Relaxed structures: Sn3PtS5Se3

In Sn3PtS5Se3, one S atom in 10 (site 1 of 5) was replaced by P or Br. All runs used one cell of 24 atoms, in which the atoms and the lattice relaxed.

Sn3PtS5Se3 (Pm), relaxed in r2SCAN+D3(BJ):
{"group": "Pm", "cell": {"a": 6.383, "b": 3.698, "c": 11.857, "beta": 90.47}, "sites": [["Pt", "1b", 0.1688, 0.5, 0.6273], ["S", "1a", 0.6647, 0, 0.2432], ["S", "1a", 0.9951, 0, 0.9987], ["S", "1b", 0.4775, 0.5, 0.5138], ["S", "1b", 0.4972, 0.5, 0.9972], ["S", "1b", 0.8597, 0.5, 0.7403], ["Se", "1a", 0.0205, 0, 0.5068], ["Se", "1a", 0.3169, 0, 0.7475], ["Se", "1b", 0.1683, 0.5, 0.2562], ["Sn", "1a", 0.3322, 0, 0.12], ["Sn", "1a", 0.6686, 0, 0.6272], ["Sn", "1b", 0.8306, 0.5, 0.1216]]}

Sn3PtS5Se3 (Pm), relaxed in rVV10:
{"group": "Pm", "cell": {"a": 6.531, "b": 3.79, "c": 11.639, "beta": 90.58}, "sites": [["Pt", "1b", 0.1691, 0.5, 0.628], ["S", "1a", 0.6642, 0, 0.2476], ["S", "1a", 0.9937, 0, 0.9933], ["S", "1b", 0.4755, 0.5, 0.5104], ["S", "1b", 0.4974, 0.5, 0.9915], ["S", "1b", 0.8615, 0.5, 0.7442], ["Se", "1a", 0.0212, 0, 0.5025], ["Se", "1a", 0.3168, 0, 0.7527], ["Se", "1b", 0.1693, 0.5, 0.2613], ["Sn", "1a", 0.3319, 0, 0.1192], ["Sn", "1a", 0.6686, 0, 0.6277], ["Sn", "1b", 0.8308, 0.5, 0.1216]]}

Sn3PtS5Se3 (Pm), relaxed in HSE06+D3(BJ):
{"group": "Pm", "cell": {"a": 6.313, "b": 3.661, "c": 11.399, "beta": 90.42}, "sites": [["Pt", "1b", 0.1689, 0.5, 0.6275], ["S", "1a", 0.6638, 0, 0.2477], ["S", "1a", 0.994, 0, 0.9948], ["S", "1b", 0.4782, 0.5, 0.5099], ["S", "1b", 0.4983, 0.5, 0.9926], ["S", "1b", 0.8588, 0.5, 0.7441], ["Se", "1a", 0.0206, 0, 0.5031], ["Se", "1a", 0.3174, 0, 0.7515], ["Se", "1b", 0.1689, 0.5, 0.2602], ["Sn", "1a", 0.3319, 0, 0.1191], ["Sn", "1a", 0.6685, 0, 0.6272], ["Sn", "1b", 0.8306, 0.5, 0.1222]]}

P substituting for S (site 1 of 5) in Sn3PtS5Se3 (Pm), 1 in 10, spin-polarized, relaxed in r2SCAN+D3(BJ):
24
Lattice="-6.4314 3.7292 -0.0028 6.4314 3.7292 0.0028 -0.0027 -3.7292 -11.4423" pbc="T T T"
P -0.015 0 -11.316
S 3.221 1.839 -11.303
S -3.21 1.891 -11.306
S -0.018 3.729 -11.344
Se -1.998 0 -8.662
S 0.915 -1.849 -8.573
Se 4.405 0 -8.639
S 0.915 1.849 -8.573
Pt -1.076 1.861 -7.251
Sn 2.145 0 -7.219
Pt 5.356 1.868 -7.248
Sn 2.132 3.729 -7.241
S -3.067 1.849 -5.912
S 3.365 1.88 -5.91
Se -0.138 0 -5.821
Se -0.143 3.729 -5.833
Se -1.072 1.866 -2.934
Se -1.072 5.593 -2.934
S 2.162 3.729 -2.776
S -4.27 3.729 -2.723
Sn 4.284 3.729 -1.357
Sn 1.079 1.867 -1.292
Sn -2.153 3.729 -1.288
Sn 1.079 5.591 -1.292

P substituting for S (site 1 of 5) in Sn3PtS5Se3 (Pm), 1 in 10, spin-polarized, relaxed in rVV10 (doubtful):
24
Lattice="-6.5804 3.8214 0.009 6.5804 3.8214 -0.009 0.0181 -3.8214 -11.2831" pbc="T T T"
P 0.023 0 -11.06
S -3.238 1.945 -11.092
S 3.342 1.876 -11.101
S 0.007 3.821 -11.141
Se -2.051 0 -8.589
Se 4.503 0 -8.581
S 0.923 -1.89 -8.496
S 0.923 1.89 -8.496
Pt -1.104 1.905 -7.16
Pt 5.477 1.916 -7.169
Sn 2.196 0 -7.115
Sn 2.18 3.821 -7.133
S -3.118 1.896 -5.783
S 3.463 1.925 -5.792
Se -0.148 0 -5.693
Se -0.161 3.821 -5.709
Se -1.077 1.912 -2.963
Se -1.077 5.731 -2.963
S 2.23 3.821 -2.802
S -4.353 3.821 -2.697
Sn 4.396 3.821 -1.369
Sn 1.113 1.931 -1.265
Sn -2.166 3.821 -1.266
Sn 1.113 5.712 -1.265

P substituting for S (site 1 of 5) in Sn3PtS5Se3 (Pm), 1 in 10, spin-polarized, relaxed in HSE06+D3(BJ):
24
Lattice="-6.357 3.6906 0.0006 6.357 3.6906 -0.0006 0.0031 -3.6906 -11.0071" pbc="T T T"
S -0.003 3.691 -10.868
P -0.005 0 -10.819
S 3.191 1.82 -10.823
S -3.166 1.871 -10.822
Se -1.972 0 -8.38
Se 4.349 0 -8.352
S 0.91 -1.822 -8.295
S 0.91 1.822 -8.295
Pt -1.061 1.841 -6.98
Pt 5.296 1.85 -6.98
Sn 2.108 3.691 -6.977
Sn 2.123 0 -6.936
Se -0.134 0 -5.558
S -3.031 1.825 -5.645
S 3.326 1.865 -5.645
Se -0.137 3.691 -5.576
Se -1.059 1.848 -2.869
Se -1.059 5.533 -2.869
S -4.217 3.691 -2.662
S 2.137 3.691 -2.719
Sn 4.238 3.691 -1.304
Sn 1.066 1.852 -1.244
Sn -2.12 3.691 -1.233
Sn 1.066 5.529 -1.244

Br substituting for S (site 1 of 5) in Sn3PtS5Se3 (Pm), 1 in 10, relaxed in r2SCAN+D3(BJ):
24
Lattice="-6.4085 3.7322 0.0506 6.4085 3.7322 -0.0506 0.0881 -3.7322 -11.9549" pbc="T T T"
Br 0.187 0 -11.721
Se -2.008 0 -8.875
Se 4.409 0 -8.938
S 0.931 -1.872 -8.81
S 0.931 1.872 -8.81
Sn 2.152 0 -7.495
Pt -1.056 1.867 -7.472
Pt 5.353 1.865 -7.523
Sn 2.151 3.732 -7.479
S 3.378 1.863 -6.164
Se -0.118 0 -6.063
S -3.03 1.869 -6.113
Se -0.117 3.732 -6.058
Se -1.04 1.854 -3.049
S -4.229 3.732 -3.016
Se -1.04 5.61 -3.049
S 2.164 3.732 -2.913
Sn 1.17 1.786 -1.56
Sn 1.17 5.678 -1.56
Sn -2.172 3.732 -1.52
Sn 4.311 3.732 -1.444
S -3.153 1.883 0.025
S -6.309 3.732 0.033
S -3.153 5.581 0.025

Br substituting for S (site 1 of 5) in Sn3PtS5Se3 (Pm), 1 in 10, relaxed in rVV10:
24
Lattice="-6.5611 3.8211 0.0618 6.5611 3.8211 -0.0618 0.1127 -3.8211 -11.7538" pbc="T T T"
S -3.113 -1.895 -11.658
S -3.113 1.895 -11.658
S -6.337 0 -11.645
Br 0.223 0 -11.456
Se 4.528 0 -8.859
Se -2.047 0 -8.778
S 0.958 -1.924 -8.702
S 0.958 1.924 -8.702
Sn 2.216 0 -7.381
Pt -1.069 1.912 -7.352
Pt 5.492 1.909 -7.414
Sn 2.217 3.821 -7.349
S -3.072 1.916 -5.964
S 3.489 1.905 -6.026
Se -0.115 0 -5.913
Se -0.115 3.821 -5.904
Se -1.067 1.892 -3.06
Se -1.067 5.75 -3.06
S -4.327 3.821 -3.015
S 2.231 3.821 -2.919
Sn 1.199 1.829 -1.543
Sn -2.223 3.821 -1.495
Sn 1.199 5.813 -1.543
Sn 4.42 3.821 -1.407

Br substituting for S (site 1 of 5) in Sn3PtS5Se3 (Pm), 1 in 10, relaxed in HSE06+D3(BJ):
24
Lattice="-6.3416 3.691 0.0479 6.3416 3.691 -0.0479 0.0859 -3.691 -11.4842" pbc="T T T"
S -6.136 0 -11.418
S 3.245 1.834 -11.444
S -3.097 1.857 -11.396
Br 0.205 0 -11.224
Se -1.989 0 -8.572
Se 4.36 0 -8.638
S 0.932 -1.857 -8.504
S 0.932 1.857 -8.504
Sn 2.134 0 -7.202
Pt -1.04 1.848 -7.182
Pt 5.302 1.843 -7.23
Sn 2.135 3.691 -7.176
S 3.348 1.841 -5.873
Se -0.112 0 -5.784
S -2.994 1.85 -5.825
Se -0.111 3.691 -5.773
Se -1.015 1.82 -2.976
S -4.186 3.691 -2.959
Se -1.015 5.562 -2.976
S 2.139 3.691 -2.849
Sn 1.154 1.765 -1.519
Sn 1.154 5.617 -1.519
Sn -2.148 3.691 -1.434
Sn 4.26 3.691 -1.367
